Relaxed structures: BiBr3

Sheets with different numbers of (001) layers were taken from layered BiBr3, stacked as in the bulk. Each sheet stands free in vacuum, and its atoms and in-plane lattice relaxed.

BiBr3 (C2/m), relaxed in PBE+D3(BJ) (Quantum ESPRESSO):
{"group": "C2/m", "cell": {"a": 7.141, "b": 12.37, "c": 6.832, "beta": 110.12}, "sites": [["Bi", "4g", 0, 0.1664, 0], ["Br", "4i", 0.2443, 0, 0.2629], ["Br", "8j", 0.247, 0.169, 0.743]]}

A sheet of BiBr3 (C2/m), 1 layer, relaxed in PBE+D3(BJ) (Quantum ESPRESSO):
8
Lattice="7.1494 -0.0004 0 -3.5743 6.1918 0 0 0 16.3724" pbc="T T F"
Br -0.563 0.975 6.508
Br 2.913 3.096 6.508
Br -0.563 5.217 6.508
Bi 1.787 1.032 8.186
Bi 1.788 5.16 8.186
Br 4.138 0.975 9.865
Br 0.662 3.096 9.865
Br -3.011 5.217 9.865

A sheet of BiBr3 (C2/m), 2 layers, relaxed in PBE+D3(BJ) (Quantum ESPRESSO):
16
Lattice="7.1442 -0.0008 0 -3.572 6.1878 0 0 0 22.7874" pbc="T T F"
Br -0.555 0.962 6.483
Br 2.911 3.09 6.494
Br -0.559 5.212 6.494
Bi 1.786 1.03 8.173
Bi 1.788 5.156 8.173
Br 4.152 1.004 9.823
Br 0.626 3.094 9.823
Br -3.003 5.202 9.852
Br -1.745 3.022 12.936
Br 1.816 1.032 12.964
Br 1.77 5.13 12.964
Bi 4.183 1.007 14.615
Bi 0.609 3.068 14.615
Br -0.621 1.075 16.305
Br 2.956 3.012 16.293
Br -0.515 5.134 16.293
